Relaxed structures: RuSn2

The amount of Bi in RuSn2 was varied, by putting it in place of one Ru atom in cells of 24 and 12 atoms. In each cell the atoms and the lattice relaxed.

Bi substituting for Ru in RuSn2 (I4/mcm), 12.5% Bi, relaxed in r2SCAN (VASP):
{"group": "I422", "cell": {"a": 9.195, "c": 11.776}, "sites": [["Bi", "2b", 0, 0, 0.5], ["Ru", "2a", 0, 0, 0], ["Ru", "4c", 0, 0.5, 0], ["Ru", "4d", 0, 0.5, 0.25], ["Ru", "4e", 0, 0, 0.2512], ["Sn", "16k", 0.0871, 0.2496, 0.8777], ["Sn", "16k", 0.0928, 0.2675, 0.3624]]}

Bi substituting for Ru in RuSn2 (I4/mcm), 12.5% Bi, relaxed in PBEsol (VASP):
{"group": "I422", "cell": {"a": 9.145, "c": 11.65}, "sites": [["Bi", "2b", 0, 0, 0.5], ["Ru", "2a", 0, 0, 0], ["Ru", "4c", 0, 0.5, 0], ["Ru", "4d", 0, 0.5, 0.25], ["Ru", "4e", 0, 0, 0.251], ["Sn", "16k", 0.0873, 0.2496, 0.8774], ["Sn", "16k", 0.0927, 0.2668, 0.3631]]}

Bi substituting for Ru in RuSn2 (I4/mcm), 25% Bi, relaxed in r2SCAN (VASP):
{"group": "P422", "cell": {"a": 6.637, "c": 5.993}, "sites": [["Bi", "1b", 0, 0, 0.5], ["Ru", "1a", 0, 0, 0], ["Ru", "1c", 0.5, 0.5, 0], ["Ru", "1d", 0.5, 0.5, 0.5], ["Sn", "8p", 0.1748, 0.3618, 0.7724]]}

Bi substituting for Ru in RuSn2 (I4/mcm), 25% Bi, relaxed in PBEsol (VASP):
{"group": "P422", "cell": {"a": 6.596, "c": 5.923}, "sites": [["Bi", "1b", 0, 0, 0.5], ["Ru", "1a", 0, 0, 0], ["Ru", "1c", 0.5, 0.5, 0], ["Ru", "1d", 0.5, 0.5, 0.5], ["Sn", "8p", 0.1743, 0.3609, 0.7714]]}
